Relaxed structures: La5Ni2Al

In La5Ni2Al, one Ni atom in 8 was replaced by Fe or Cu. All runs used one cell of 32 atoms, in which the atoms and the lattice relaxed.

La5Ni2Al (Fmmm), relaxed in PBEsol:
{"group": "Fmmm", "cell": {"a": 11.135, "b": 11.156, "c": 13.317}, "sites": [["Al", "8f", 0.25, 0.25, 0.25], ["La", "8e", 0.25, 0.25, 0], ["La", "16m", 0, 0.1604, 0.1401], ["La", "16n", 0.1606, 0, 0.3599], ["Ni", "8g", 0.1199, 0, 0], ["Ni", "8h", 0, 0.1198, 0.5]]}

La5Ni2Al (Fmmm), relaxed in r2SCAN:
{"group": "Fmmm", "cell": {"a": 11.364, "b": 11.376, "c": 13.572}, "sites": [["Al", "8f", 0.25, 0.25, 0.25], ["La", "8e", 0.25, 0.25, 0], ["La", "16m", 0, 0.16, 0.1387], ["La", "16n", 0.1601, 0, 0.3613], ["Ni", "8g", 0.1198, 0, 0], ["Ni", "8h", 0, 0.1199, 0.5]]}

La5Ni2Al (Fmmm), relaxed in HSE06:
{"group": "Fmmm", "cell": {"a": 11.413, "b": 11.415, "c": 13.61}, "sites": [["Al", "8f", 0.25, 0.25, 0.25], ["La", "8e", 0.25, 0.25, 0], ["La", "16m", 0, 0.1589, 0.3609], ["La", "16n", 0.1589, 0, 0.139], ["Ni", "8g", 0.1186, 0, 0.5], ["Ni", "8h", 0, 0.1187, 0]]}

Fe substituting for Ni in La5Ni2Al (Fmmm), 1 in 8, relaxed in PBEsol:
{"group": "Amm2", "cell": {"a": 11.101, "b": 13.401, "c": 11.105}, "sites": [["Al", "8f", 0.2504, 0.2487, 0.9988], ["Fe", "2a", 0, 0, 0.3846], ["La", "4c", 0.2321, 0, 0.4919], ["La", "4c", 0.258, 0, 0.0037], ["La", "4d", 0, 0.1366, 0.9094], ["La", "4d", 0, 0.1417, 0.5849], ["La", "4e", 0.5, 0.1368, 0.4152], ["La", "4e", 0.5, 0.1419, 0.0913], ["La", "8f", 0.1574, 0.1389, 0.2503], ["La", "8f", 0.3377, 0.1382, 0.7459], ["Ni", "2a", 0, 0, 0.1279], ["Ni", "2b", 0.5, 0, 0.6319], ["Ni", "2b", 0.5, 0, 0.8739], ["Ni", "4c", 0.1216, 0, 0.7541], ["Ni", "4c", 0.3799, 0, 0.2502]]}

Fe substituting for Ni in La5Ni2Al (Fmmm), 1 in 8, relaxed in r2SCAN (doubtful: a missing or small moment may come from starting with too little spin, or none):
{"group": "Amm2", "cell": {"a": 11.261, "b": 13.675, "c": 11.379}, "sites": [["Al", "8f", 0.2507, 0.2487, 0.9975], ["Fe", "2a", 0, 0, 0.3941], ["La", "4c", 0.2199, 0, 0.4907], ["La", "4c", 0.2661, 0, 0.0005], ["La", "4d", 0, 0.1337, 0.91], ["La", "4d", 0, 0.1433, 0.5878], ["La", "4e", 0.5, 0.133, 0.4158], ["La", "4e", 0.5, 0.1423, 0.093], ["La", "8f", 0.1588, 0.137, 0.2476], ["La", "8f", 0.3369, 0.1365, 0.7427], ["Ni", "2a", 0, 0, 0.1325], ["Ni", "2b", 0.5, 0, 0.6363], ["Ni", "2b", 0.5, 0, 0.875], ["Ni", "4c", 0.1224, 0, 0.7585], ["Ni", "4c", 0.3798, 0, 0.2494]]}

Fe substituting for Ni in La5Ni2Al (Fmmm), 1 in 8, relaxed in HSE06 (doubtful: a missing or small moment may come from starting with too little spin, or none):
{"group": "Amm2", "cell": {"a": 11.268, "b": 13.732, "c": 11.516}, "sites": [["Al", "8f", 0.2505, 0.2476, 0.9953], ["Fe", "2a", 0, 0, 0.4014], ["La", "4c", 0.2179, 0, 0.4756], ["La", "4c", 0.2754, 0, 0.9834], ["La", "4d", 0, 0.1337, 0.9174], ["La", "4d", 0, 0.138, 0.5928], ["La", "4e", 0.5, 0.1369, 0.4261], ["La", "4e", 0.5, 0.137, 0.1077], ["La", "8f", 0.1605, 0.1376, 0.2415], ["La", "8f", 0.3352, 0.1371, 0.7367], ["Ni", "2a", 0, 0, 0.1448], ["Ni", "2b", 0.5, 0, 0.6415], ["Ni", "2b", 0.5, 0, 0.8758], ["Ni", "4c", 0.1241, 0, 0.7639], ["Ni", "4c", 0.3803, 0, 0.2544]]}

Cu substituting for Ni in La5Ni2Al (Fmmm), 1 in 8, relaxed in PBEsol:
{"group": "Amm2", "cell": {"a": 11.151, "b": 13.29, "c": 11.238}, "sites": [["Al", "8f", 0.2511, 0.2473, 0.4984], ["Cu", "2a", 0, 0, 0.3783], ["La", "4c", 0.2554, 0, 0.9845], ["La", "4c", 0.2664, 0, 0.5123], ["La", "4d", 0, 0.1372, 0.6012], ["La", "4d", 0, 0.1426, 0.9232], ["La", "4e", 0.5, 0.1403, 0.399], ["La", "4e", 0.5, 0.1416, 0.0849], ["La", "8f", 0.1652, 0.138, 0.2472], ["La", "8f", 0.3393, 0.1428, 0.749], ["Ni", "2a", 0, 0, 0.1375], ["Ni", "2b", 0.5, 0, 0.6303], ["Ni", "2b", 0.5, 0, 0.8635], ["Ni", "4c", 0.1187, 0, 0.759], ["Ni", "4c", 0.3813, 0, 0.242]]}

Cu substituting for Ni in La5Ni2Al (Fmmm), 1 in 8, relaxed in r2SCAN:
{"group": "Amm2", "cell": {"a": 11.363, "b": 13.596, "c": 11.47}, "sites": [["Al", "8f", 0.2515, 0.2481, 0.4979], ["Cu", "2a", 0, 0, 0.3796], ["La", "4c", 0.2591, 0, 0.9677], ["La", "4c", 0.2669, 0, 0.5151], ["La", "4d", 0, 0.1344, 0.6067], ["La", "4d", 0, 0.1406, 0.9318], ["La", "4e", 0.5, 0.137, 0.0877], ["La", "4e", 0.5, 0.1396, 0.4012], ["La", "8f", 0.1681, 0.1337, 0.2455], ["La", "8f", 0.3411, 0.1442, 0.747], ["Ni", "2a", 0, 0, 0.1408], ["Ni", "2b", 0.5, 0, 0.6309], ["Ni", "2b", 0.5, 0, 0.8596], ["Ni", "4c", 0.1197, 0, 0.7576], ["Ni", "4c", 0.3831, 0, 0.2461]]}

Cu substituting for Ni in La5Ni2Al (Fmmm), 1 in 8, relaxed in HSE06:
{"group": "Amm2", "cell": {"a": 11.395, "b": 13.645, "c": 11.539}, "sites": [["Al", "8f", 0.2514, 0.2469, 0.4969], ["Cu", "2a", 0, 0, 0.3826], ["La", "4c", 0.2568, 0, 0.9636], ["La", "4c", 0.2688, 0, 0.5183], ["La", "4d", 0, 0.1328, 0.6139], ["La", "4d", 0, 0.1426, 0.9373], ["La", "4e", 0.5, 0.1369, 0.0848], ["La", "4e", 0.5, 0.1384, 0.3971], ["La", "8f", 0.17, 0.1333, 0.2443], ["La", "8f", 0.3434, 0.1448, 0.7465], ["Ni", "2a", 0, 0, 0.1442], ["Ni", "2b", 0.5, 0, 0.6291], ["Ni", "2b", 0.5, 0, 0.8564], ["Ni", "4c", 0.12, 0, 0.7614], ["Ni", "4c", 0.3839, 0, 0.2418]]}
